Crystal record: Ga4AlP4As (I-4m2)

The starting structure is that of GaP (F-43m), with 1/5 of the P replaced by As and 1/5 of the Ga replaced by Al in one ordered arrangement.

Method
HSE06: hybrid DFT (our DFT code), gave the structure
r2SCAN: meta-GGA DFT (our DFT code), relaxed for itself
PET-OMAD-S: machine-learned potential, relaxed for itself

Computing times, on virtual CPUs of a shared AMD EPYC server
Method | k-points | One run
HSE06 (our DFT code) | 6×6×6 | 70 s on 6 CPUs
r2SCAN (our DFT code) | 6×6×6 | 73 s on 1 CPU
r2SCAN+D3(BJ) (our DFT code) | 6×6×6 | 82 s on 2 CPUs
mBEEF (VASP) | 6×6×6 | not given
HSE12 (our DFT code) | 4×4×4 | 77 s on 2 CPUs
PET-OMAD-S | n/a | under 1 s on 1 CPU
One run is the wall time to compute the 10-atom cell from scratch, at fixed geometry with those k-points, plus any analysis of its bands, orbitals and charges, which differs between methods. Semilocal runs correct the energies, forces and stresses of HSE12 (our DFT code) for a coarse k-mesh, and a single run's time leaves them out.

The formation energy's elemental references include orthorhombic P. The hardness isn't simulated, but is estimated as 0.151 times the shear modulus, by Teter's empirical rule. In tests on known covalent crystals, that was typically within 20% of the measured hardness, and at times 50% off. It leaves out the hardening of real samples by alloying, dopants and other defects.

Properties
Band gap (eV): HSE06 gives 2.11, r2SCAN gives 1.72
Formation energy (eV/atom): HSE06 gives −0.544, r2SCAN gives −0.550, PET-OMAD-S gives −0.413
Volume per atom (Å³): HSE06 gives 20.91, r2SCAN gives 20.79, PET-OMAD-S gives 20.67
Bulk modulus (GPa): PET-OMAD-S gives 76
Vickers hardness estimate (GPa): PET-OMAD-S gives 6.5
Harmonic-mean electron mass (m_e): r2SCAN gives 0.355

In HSE06 the gap is direct.

Stability
At 0 K, PBEsol in our DFT code finds no imaginary vibration at the zone centre.

Structure
The crystal is tetragonal (I-4m2). Its primitive cell in POSCAR format:
Ga4AlP4As
1.0
3.8989 0 0
0 3.8989 0
1.9494 -1.9494 13.7571
Al P Ga As
1 4 4 1
Direct
0.5 0.5 0
0.4508 0.0492 0.0983
0.0492 0.4508 0.9017
0.648 0.852 0.7041
0.852 0.648 0.2959
0.3028 0.6972 0.3944
0.9014 0.0986 0.1972
0.0986 0.9014 0.8028
0.6972 0.3028 0.6056
0.25 0.25 0.5